Relaxed structures: CoAuCuBi3

Hydrostatic pressure was applied to CoAuCuBi3. The atoms and the lattice relaxed at each pressure.

CoAuCuBi3 (P-3m1), at 1.5 GPa, relaxed in r2SCAN (VASP):
{"group": "P-3m1", "cell": {"a": 4.314, "c": 15.983}, "sites": [["Au", "1a", 0, 0, 0], ["Au", "1b", 0, 0, 0.5], ["Bi", "2d", "1/3", "2/3", 0.2422], ["Bi", "2d", "1/3", "2/3", 0.5904], ["Bi", "2d", "1/3", "2/3", 0.8996], ["Co", "2c", 0, 0, 0.1681], ["Cu", "2c", 0, 0, 0.3263]]}

CoAuCuBi3 (P-3m1), at 1.5 GPa, relaxed in PBEsol (VASP):
{"group": "P-3m1", "cell": {"a": 4.29, "c": 15.776}, "sites": [["Au", "1a", 0, 0, 0], ["Au", "1b", 0, 0, 0.5], ["Bi", "2d", "1/3", "2/3", 0.2425], ["Bi", "2d", "1/3", "2/3", 0.5909], ["Bi", "2d", "1/3", "2/3", 0.9002], ["Co", "2c", 0, 0, 0.1683], ["Cu", "2c", 0, 0, 0.3268]]}

CoAuCuBi3 (P-3m1), at 3 GPa, relaxed in r2SCAN (VASP):
{"group": "P-3m1", "cell": {"a": 4.291, "c": 15.908}, "sites": [["Au", "1a", 0, 0, 0], ["Au", "1b", 0, 0, 0.5], ["Bi", "2d", "1/3", "2/3", 0.2424], ["Bi", "2d", "1/3", "2/3", 0.5908], ["Bi", "2d", "1/3", "2/3", 0.8997], ["Co", "2c", 0, 0, 0.1682], ["Cu", "2c", 0, 0, 0.3265]]}

CoAuCuBi3 (P-3m1), at 3 GPa, relaxed in PBEsol (VASP):
{"group": "P-3m1", "cell": {"a": 4.269, "c": 15.708}, "sites": [["Au", "1a", 0, 0, 0], ["Au", "1b", 0, 0, 0.5], ["Bi", "2d", "1/3", "2/3", 0.2427], ["Bi", "2d", "1/3", "2/3", 0.5912], ["Bi", "2d", "1/3", "2/3", 0.9002], ["Co", "2c", 0, 0, 0.1684], ["Cu", "2c", 0, 0, 0.3269]]}

CoAuCuBi3 (P-3m1), at 6 GPa, relaxed in r2SCAN (VASP):
{"group": "P-3m1", "cell": {"a": 4.251, "c": 15.774}, "sites": [["Au", "1a", 0, 0, 0], ["Au", "1b", 0, 0, 0.5], ["Bi", "2d", "1/3", "2/3", 0.2428], ["Bi", "2d", "1/3", "2/3", 0.5914], ["Bi", "2d", "1/3", "2/3", 0.8999], ["Co", "2c", 0, 0, 0.1683], ["Cu", "2c", 0, 0, 0.3267]]}

CoAuCuBi3 (P-3m1), at 6 GPa, relaxed in PBEsol (VASP):
{"group": "P-3m1", "cell": {"a": 4.23, "c": 15.586}, "sites": [["Au", "1a", 0, 0, 0], ["Au", "1b", 0, 0, 0.5], ["Bi", "2d", "1/3", "2/3", 0.2431], ["Bi", "2d", "1/3", "2/3", 0.5917], ["Bi", "2d", "1/3", "2/3", 0.9003], ["Co", "2c", 0, 0, 0.1685], ["Cu", "2c", 0, 0, 0.3271]]}
